Magnetic moments of Dy2Mn4Ni13Si9 (Fmmm)

The starting structure is that of Ce2Ni17Si9 (Fmmm), with Ce replaced by Dy, and the Ni on one of its sites replaced by Mn.

VASP relaxed the atoms and the lattice in PBE, with PBE PAW potentials (Si, Mn_pv, Ni_pv, Dy_3), a 520 eV cutoff, Gaussian smearing of 0.1 eV and 4×4×4 k-points along the computed cell's own vectors. The spins are collinear and spin–orbit coupling is left out, so no moment has an orbital part. An atom's moment is the part within a sphere round it, so the atoms' moments needn't add up to the cell's. In a test, such moments on V to Ni lay typically 0.2 to 0.4 μB from measured ordered moments. In a test, a search of spin orders like the one below ended with antiparallel spins for three in four known antiferromagnets, and with parallel ones for seven in eight ferromagnets.

Computing times, on virtual CPUs of a shared Intel Xeon server
Method | k-points | Work | Runs | Total CPU time
PBE (VASP) | 4×4×4 | 1 cell of 28 atoms, relaxed | 4 | 6.2 h
A total includes any relaxation, mostly from another method's geometry, and further runs for band edges, spin states, other properties or references, whose cells and meshes can differ.

The 4f electrons of Dy are frozen in the core, as in Dy³⁺, so no computed moment includes theirs. By Hund's rules the free ion has 10 μB, from spin and orbit together, and a crystal's field can lower that. The PBE formation energy is against the pure elements, each relaxed by the same method, and has no fitted corrections. In a test on known compounds, such values lay typically 0.05 eV per atom from measured enthalpies, and over 0.18 in one case of ten. It doesn't show whether the crystal is stable against other compounds.

The crystal is orthorhombic, Fmmm (No. 69), with a = 10.878 Å, b = 11.206 Å, c = 11.566 Å. These and the sites are of the conventional cell, and the computed one has 28 atoms.

Element | Site | Position | Spin moment in PBE, without the 4f electrons of Dy (μB)
Si | 16m | 0, 0.1782, 0.1272 | −0.03
Si | 16n | 0.3294, 0, 0.1205 | −0.02
Si | 4a | 0, 0, 0 | −0.06
Mn | 16o | 0.1786, 0.1147, 0 | 2.11
Ni | 16o | 0.1167, 0.3163, 0 | 0.32
Ni | 16m | 0, 0.1257, 0.3180 | 0.03
Ni | 16n | 0.1286, 0, 0.1841 | 0.05
Ni | 4b | 0, 0, 1/2 | −0.06
Dy | 8f | 1/4, 1/4, 1/4 | −0.01

Net spin moment of the 28-atom cell, without the 4f electrons of Dy: PBE gives 9.74 μB
Formation energy: PBE gives −0.517 eV/atom
Volume: PBE gives 12.59 Å³ per atom

In PBE the state given has parallel spins, and no gap or one of under 0.1 eV. Its spins started with sizes of 4 μB on Mn and 1.5 μB on Ni. The crystal was first relaxed from a start with parallel spins, and two other patterns of signs were then tried at that geometry. The first state is the one given. The nearest other had antiparallel spins that cancel, and lay 30 meV per atom of Mn above it. An order that wasn't tried may lie lower. The relaxation kept the symmetry of the atoms and their starting spins. Any distortions of under 0.02 Å were then averaged out.